Computed properties of Rh4NiAgAl6 (C2/m)

This crystal was built from Rh2CuAl3 (Cmmm) by replacing 50% of the Cu by Ni in an ordered pattern, then replacing Cu by Ag.

Structure relaxed by r2SCAN in our DFT code. Relaxed separately: PBEsol (our DFT code), the machine-learned potential MACE-MPA-0 and SOGGA11 (VASP).

Computing times, on virtual CPUs of a shared AMD EPYC server
Method | k-points | One run
r2SCAN (our DFT code) | 7×7×5 | 67 s on 1 CPU
PBEsol (our DFT code) | 7×7×5 | 64 s on 1 CPU
SOGGA11 (VASP) | 7×7×5 | not given
r2SCAN (our DFT code, second run) | 7×7×5 | 43 s on 1 CPU
MACE-MPA-0 | n/a | under 1 s on 1 CPU
One run is the wall time to compute the 12-atom cell from scratch, at fixed geometry with those k-points, plus any analysis of its bands, orbitals and charges, which differs between methods.

The properties listed below are for a state with no moment on Ni. SOGGA11 is a GGA of the Minnesota family, which keeps the gradient expansion to second order and was otherwise fitted to molecules. The density of states is a broadened average over interpolated bands, and can be 20% or more from the value at the Fermi level itself.

The crystal is monoclinic (C2/m). Its primitive cell in POSCAR format:
Rh4NiAgAl6
1.0
4.2692 -0.1404 2.955
-4.2692 0.1404 2.955
2.3457 -6.4807 0
Al Ni Ag Rh
6 1 1 4
Direct
0.5 0 0
0 0.5 0
0.323 0.1609 0.6589
0.8391 0.677 0.6589
0.677 0.8391 0.3411
0.1609 0.323 0.3411
0 0 0
0.5 0.5 0
0.1728 0.8272 0.3269
0.6726 0.3274 0.3306
0.3274 0.6726 0.6694
0.8272 0.1728 0.6731

Property | r2SCAN | PBEsol | MACE-MPA-0 | SOGGA11
Formation energy (eV/atom) | −0.837 | −0.801 | −0.827 | −0.798
Volume per atom (Å³) | 13.46 | 13.38 | 13.73 | 13.89
Bulk modulus (GPa) | 185 | 184 | 172 | n/a
Density of states within 0.4 eV of E_F (states/eV per atom) | 0.38 | 0.40 | n/a | 0.42
Shear modulus (GPa) | 60 | 59 | 69 | n/a
Debye temperature from elasticity (K) | 394 | 393 | 425 | n/a
Highest phonon at Γ (cm⁻¹) | n/a | 358 | 345 | n/a

It has no band gap in r2SCAN.

At 0 K, PBEsol finds no imaginary vibration at the zone centre.